Relaxed structures: ScTaO4

Films of ScTaO4 with (100) faces were cut to different thicknesses. Each has the bulk's composition, and bare surfaces. Indices refer to the conventional cell of the ordered crystal (Cmmm). On the tetragonal axes of the simpler crystal in which Sc and Ta aren't told apart, (100) is of the type {110}. The in-plane lattice was held at the bulk's, and all atoms relaxed.

ScTaO4 (Cmmm), relaxed in PBEsol:
{"group": "Cmmm", "cell": {"a": 6.648, "b": 6.844, "c": 3.108}, "sites": [["O", "4g", 0.2057, 0, 0], ["O", "4j", 0, 0.313, 0.5], ["Sc", "2d", 0, 0, 0.5], ["Ta", "2b", 0, 0.5, 0]]}

The (100) surface of ScTaO4 (Cmmm), 6.7 Å film, relaxed in PBEsol:
12
Lattice="6.8437 0 0 0 3.1075 0 0 0 19.0721" pbc="T T F"
O 3.422 0 6.316
Sc 3.422 1.554 7.356
O 1.23 1.554 7.797
O 5.614 1.554 7.797
Ta 0 0 8.142
O 3.422 0 9.153
O 0 0 9.919
Ta 3.422 0 10.93
O 2.192 1.554 11.275
O 4.651 1.554 11.275
Sc 0 1.554 11.716
O 0 0 12.756

The (100) surface of ScTaO4 (Cmmm), 10.0 Å film, relaxed in PBEsol:
18
Lattice="6.8437 0 0 0 3.1075 0 0 0 22.402" pbc="T T F"
O 3.422 0 6.533
Sc 3.422 1.554 7.616
O 1.197 1.554 7.671
O 5.647 1.554 7.671
Ta 0 0 7.965
O 3.422 0 9.288
O 0 0 9.796
Ta 3.422 0 11.201
Sc 0 1.554 11.201
O 2.064 1.554 11.201
O 4.78 1.554 11.201
O 0 0 12.606
O 3.422 0 13.114
Ta 0 0 14.437
O 1.197 1.554 14.731
O 5.647 1.554 14.731
Sc 3.422 1.554 14.786
O 3.422 0 15.869

The (100) surface of ScTaO4 (Cmmm), 13.3 Å film, relaxed in PBEsol:
24
Lattice="6.8437 0 0 0 3.1075 0 0 0 25.7319" pbc="T T F"
O 3.422 0 6.347
Sc 3.422 1.554 7.404
O 1.213 1.554 7.726
O 5.631 1.554 7.726
Ta 0 0 8.052
O 3.422 0 9.14
O 0 0 9.853
Ta 3.422 0 10.969
O 2.127 1.554 11.129
O 4.717 1.554 11.129
Sc 0 1.554 11.442
O 0 0 12.64
O 3.422 0 13.091
Sc 3.422 1.554 14.29
O 1.295 1.554 14.603
O 5.549 1.554 14.603
Ta 0 0 14.763
O 3.422 0 15.879
O 0 0 16.592
Ta 3.422 0 17.68
O 2.209 1.554 18.006
O 4.635 1.554 18.006
Sc 0 1.554 18.328
O 0 0 19.385
